Relaxed structures: UOS

In UOS, one S atom in 8 was replaced by Cl, As or Br. All runs used one cell of 24 atoms, in which the atoms and the lattice relaxed.

Cl substituting for S in UOS (P4/nmm), 1 in 8, spin-polarized, relaxed in PBEsol:
{"group": "I4mm", "cell": {"a": 7.511, "c": 13.281}, "sites": [["Cl", "2a", 0, 0, 0.3168], ["O", "8d", 0, 0.249, 0.4982], ["O", "8d", 0, 0.2494, 0.0002], ["S", "2a", 0, 0, 0.816], ["S", "4b", 0, 0.5, 0.3175], ["S", "8c", 0.2488, 0.2488, 0.1832], ["U", "2a", 0, 0, 0.0982], ["U", "2a", 0, 0, 0.6003], ["U", "4b", 0, 0.5, 0.1026], ["U", "8c", 0.246, 0.246, 0.9005]]}

As substituting for S in UOS (P4/nmm), 1 in 8, spin-polarized, relaxed in PBEsol:
{"group": "I4mm", "cell": {"a": 7.487, "c": 13.3}, "sites": [["As", "2a", 0, 0, 0.3146], ["O", "8d", 0, 0.2498, 0], ["O", "8d", 0, 0.2519, 0.5007], ["S", "2a", 0, 0, 0.8171], ["S", "4b", 0, 0.5, 0.3176], ["S", "8c", 0.2497, 0.2497, 0.6829], ["U", "2a", 0, 0, 0.0986], ["U", "2a", 0, 0, 0.5991], ["U", "4b", 0, 0.5, 0.1018], ["U", "8c", 0.2497, 0.2497, 0.8994]]}

Br substituting for S in UOS (P4/nmm), 1 in 8, spin-polarized, relaxed in PBEsol:
{"group": "I4mm", "cell": {"a": 7.523, "c": 13.388}, "sites": [["Br", "2a", 0, 0, 0.3127], ["O", "8d", 0, 0.2498, 0.4984], ["O", "8d", 0, 0.2498, 0.0006], ["S", "2a", 0, 0, 0.8163], ["S", "4b", 0, 0.5, 0.318], ["S", "8c", 0.2499, 0.2499, 0.183], ["U", "2a", 0, 0, 0.0947], ["U", "2a", 0, 0, 0.599], ["U", "4b", 0, 0.5, 0.1034], ["U", "8c", 0.2449, 0.2449, 0.9016]]}
